Relaxed structures: TaCu5

The crystal structure of TaCu5 was changed from P4/mmm to C2/m or P-62m. The composition was held, and the atoms and the lattice relaxed within each structure's symmetry.

TaCu5 (P4/mmm), relaxed in PBEsol (VASP):
{"group": "P4/mmm", "cell": {"a": 2.706, "c": 10.214}, "sites": [["Cu", "1d", 0.5, 0.5, 0.5], ["Cu", "2g", 0, 0, 0.3462], ["Cu", "2h", 0.5, 0.5, 0.1913], ["Ta", "1a", 0, 0, 0]]}

TaCu5 (P4/mmm), relaxed in rev-vdW-DF2 (Quantum ESPRESSO):
{"group": "P4/mmm", "cell": {"a": 2.721, "c": 10.277}, "sites": [["Cu", "1d", 0.5, 0.5, 0.5], ["Cu", "2g", 0, 0, 0.3457], ["Cu", "2h", 0.5, 0.5, 0.1905], ["Ta", "1a", 0, 0, 0]]}

TaCu5 (P4/mmm), relaxed in OFR2 (VASP):
{"group": "P4/mmm", "cell": {"a": 2.71, "c": 10.183}, "sites": [["Cu", "1d", 0.5, 0.5, 0.5], ["Cu", "2g", 0, 0, 0.3466], ["Cu", "2h", 0.5, 0.5, 0.192], ["Ta", "1a", 0, 0, 0]]}

TaCu5 (C2/m), relaxed in r2SCAN (VASP):
{"group": "C2/m", "cell": {"a": 8.791, "b": 2.656, "c": 7.12, "beta": 113.56}, "sites": [["Cu", "2c", 0, 0, 0.5], ["Cu", "4i", 0.1652, 0.5, 0.3474], ["Cu", "4i", 0.1734, 0.5, 0.8205], ["Ta", "2a", 0, 0, 0]]}

TaCu5 (C2/m), relaxed in PBEsol (VASP):
{"group": "C2/m", "cell": {"a": 8.725, "b": 2.64, "c": 7.143, "beta": 113.84}, "sites": [["Cu", "2c", 0, 0, 0.5], ["Cu", "4i", 0.1658, 0.5, 0.3463], ["Cu", "4i", 0.1721, 0.5, 0.8208], ["Ta", "2a", 0, 0, 0]]}

TaCu5 (P-62m), relaxed in PBEsol (VASP):
{"group": "P-62m", "cell": {"a": 4.473, "c": 4.323}, "sites": [["Cu", "2c", "1/3", "2/3", 0], ["Cu", "3g", 0, 0.3406, 0.5], ["Ta", "1a", 0, 0, 0]]}

TaCu5 (P-62m), relaxed in rev-vdW-DF2 (Quantum ESPRESSO):
{"group": "P-62m", "cell": {"a": 4.493, "c": 4.355}, "sites": [["Cu", "2c", "1/3", "2/3", 0], ["Cu", "3g", 0, 0.339, 0.5], ["Ta", "1a", 0, 0, 0]]}

TaCu5 (P-62m), relaxed in OFR2 (VASP):
{"group": "P-62m", "cell": {"a": 4.471, "c": 4.324}, "sites": [["Cu", "2c", "1/3", "2/3", 0], ["Cu", "3g", 0, 0.3405, 0.5], ["Ta", "1a", 0, 0, 0]]}
